Relaxed structures: YLuO3

Biaxial strain was applied to YLuO3 in the (0001) plane. Positive strain is tensile. The atoms and the rest of the lattice relaxed, so that the only stress is the imposed one.

YLuO3 (P3m1), +1.2% biaxial strain in the (0001) plane, relaxed in PBE (VASP):
{"group": "P3m1", "cell": {"a": 3.661, "c": 5.76}, "sites": [["Lu", "1a", 0, 0, 0.7427], ["O", "1a", 0, 0, 0.3589], ["O", "1b", "1/3", "2/3", 0.9997], ["O", "1c", "2/3", "1/3", 0.655], ["Y", "1c", "2/3", "1/3", 0.2436]]}

YLuO3 (P3m1), +2.4% biaxial strain in the (0001) plane, relaxed in PBE (VASP):
{"group": "P3m1", "cell": {"a": 3.704, "c": 5.684}, "sites": [["Lu", "1a", 0, 0, 0.7426], ["O", "1a", 0, 0, 0.3571], ["O", "1b", "1/3", "2/3", 0.9999], ["O", "1c", "2/3", "1/3", 0.6566], ["Y", "1c", "2/3", "1/3", 0.2439]]}

YLuO3 (P3m1), +3.6% biaxial strain in the (0001) plane, relaxed in PBE (VASP) (doubtful):
{"group": "P3m1", "cell": {"a": 3.748, "c": 5.607}, "sites": [["Lu", "1a", 0, 0, 0.7428], ["O", "1a", 0, 0, 0.3551], ["O", "1b", "1/3", "2/3", 0.9999], ["O", "1c", "2/3", "1/3", 0.6584], ["Y", "1c", "2/3", "1/3", 0.2438]]}

YLuO3 (P3m1), +3.6% biaxial strain in the (0001) plane, other dimensions held, relaxed in PBE (VASP):
{"group": "P3m1", "cell": {"a": 3.748, "c": 5.834}, "sites": [["Lu", "1a", 0, 0, 0.738], ["O", "1a", 0, 0, 0.3593], ["O", "1b", "1/3", "2/3", 0.0021], ["O", "1c", "2/3", "1/3", 0.6549], ["Y", "1c", "2/3", "1/3", 0.2457]]}
